Tetragonal FeRh2O4 from first principles

The starting structure is that of MnRh2O4 (Fd-3m), with Mn replaced by Fe.

Method
VASP relaxed the atoms and the lattice in PBE+U, with PBE PAW potentials (O, Fe_pv, Rh_pv), a 520 eV cutoff, Gaussian smearing of 0.05 eV, U = 5.3 eV on Fe d and 5×5×5 k-points along the computed cell's own vectors. r2SCAN was run once at that geometry, with no U, from the same starting spins. The spins are collinear and spin–orbit coupling is left out, so no moment has an orbital part. An atom's moment is the part within a sphere round it, so the atoms' moments needn't add up to the cell's. In a test, such moments on V to Ni lay typically 0.2 to 0.4 μB from measured ordered moments. In a test, a search of spin orders like the one below ended with antiparallel spins for three in four known antiferromagnets, and with parallel ones for seven in eight ferromagnets.

Computing times, on virtual CPUs of a shared Intel Xeon server
Method | k-points | Work | Runs | Total CPU time
PBE+U (VASP) | 5×5×5 | 1 cell of 14 atoms, relaxed | 19 | 9.9 h
r2SCAN (VASP) | 5×5×5 | 1 cell of 14 atoms, fixed geometry | 1 | 2 h
A total includes any relaxation, mostly from another method's geometry, and further runs for band edges, spin states, other properties or references, whose cells and meshes can differ.

The PBE+U formation energy is against the pure elements, each relaxed by the same method but with no U on Fe. It includes the fitted corrections of Wang et al. (2021) that the Materials Project uses: −0.687 eV for each O and −2.256 eV for each Fe. In a test on known compounds, such values lay typically 0.05 eV per atom from measured enthalpies, and over 0.18 in one case of ten. It doesn't show whether the crystal is stable against other compounds.

Structure
The crystal is tetragonal, I41/amd (No. 141, origin choice 1), with a = 6.089 Å, c = 8.795 Å. These and the sites are of the conventional cell, and the computed one has 14 atoms.

Element | Site | Position | Spin moment in PBE+U (μB) | Spin moment in r2SCAN (μB)
O | 16h | 0.2287, 0, 0.1097 | 0.02 | 0.06
Fe | 4b | 0, 0, 1/2 | 3.71 | 3.60
Rh | 8c | 0, 1/4, 0.1250 | 0.04 | 0.00

Results
Net spin moment of the 14-atom cell: PBE+U gives 8.00 μB, r2SCAN gives 8.00 μB
Formation energy: PBE+U gives −1.251 eV/atom
Volume: PBE+U gives 11.65 Å³ per atom

In PBE+U the state given has parallel spins, and a gap at the computed k-points. Its spins started with sizes of 5 μB on Fe and 1 μB on Rh. The crystal was first relaxed from a start with parallel spins, and two other patterns of signs were then tried at that geometry. The first state was taken further. The nearest other had antiparallel spins that cancel, and lay 42 meV per atom of Fe above it. An order that wasn't tried may lie lower. While the symmetry was kept, the lowest of these states had partly filled d levels and no gap. So it was relaxed again with no symmetry, which lets the d orbitals fill otherwise. That lowered it by 126 meV per atom, and gave the structure and values here. The orders weren't compared again. Any distortions of under 0.02 Å were then averaged out. The crystal started in the space group Fd-3m and ended in I41/amd. That change may belong to this one state at 0 K, and need not be seen in a sample.